Crystal record: In2Au2Sn3 (I4/mmm)

The starting structure is that of In (I4/mmm), with 3/7 of the In replaced by Sn and 2/7 of the In replaced by Au in one ordered arrangement.

The geometry is from PBEsol (our DFT code, 420 eV cutoff) under symmetry constraints. Values from the machine-learned potential PET-OMat-S follow a separate relaxation.

Computing times, on virtual CPUs of a shared AMD EPYC server
Method | k-points | One run
PBEsol (our DFT code) | 11×11×11 | 78 s on 1 CPU
mBEEF (VASP) | 11×11×11 | not given
r2SCAN (VASP) | 11×11×11 | not given
PET-OMat-S | n/a | under 1 s on 1 CPU
One run is the wall time to compute the 7-atom cell from scratch, at fixed geometry with those k-points, plus any analysis of its bands, orbitals and charges, which differs between methods.

PBEsol: This metal's shear constants change too much with the k-mesh or smearing to give. The density of states is a broadened average over interpolated bands, and can be 20% or more from the value at the Fermi level itself. The k-mesh alone can make changes of about 3% in the density of states, so its trend here is hardly resolved.

The crystal is tetragonal (I4/mmm). Its primitive cell in fractional coordinates:
a, b, c = 3.297, 3.297, 14.974 Å; α, β, γ = 96.32°, 96.32°, 90°
In 0.6268 0.6268 0.2537
In 0.3732 0.3732 0.7463
Sn 0.7907 0.7907 0.5814
Sn 0.5 0.5 0
Sn 0.2093 0.2093 0.4186
Au 0.0657 0.0657 0.1313
Au 0.9343 0.9343 0.8687

Property | PBEsol | PET-OMat-S
Formation energy (eV/atom) | −0.058 | −0.053
Volume per atom (Å³) | 22.97 | 24.68
Bulk modulus (GPa) | 64 | 49
Density of states at E_F (states/eV per atom) | 0.40 | n/a

It has no band gap in PBEsol. The hybrid HSE06 in our DFT code has no result, as its relaxation didn't settle in 14 steps.

At 0 K, PBEsol finds no imaginary vibration at the zone centre.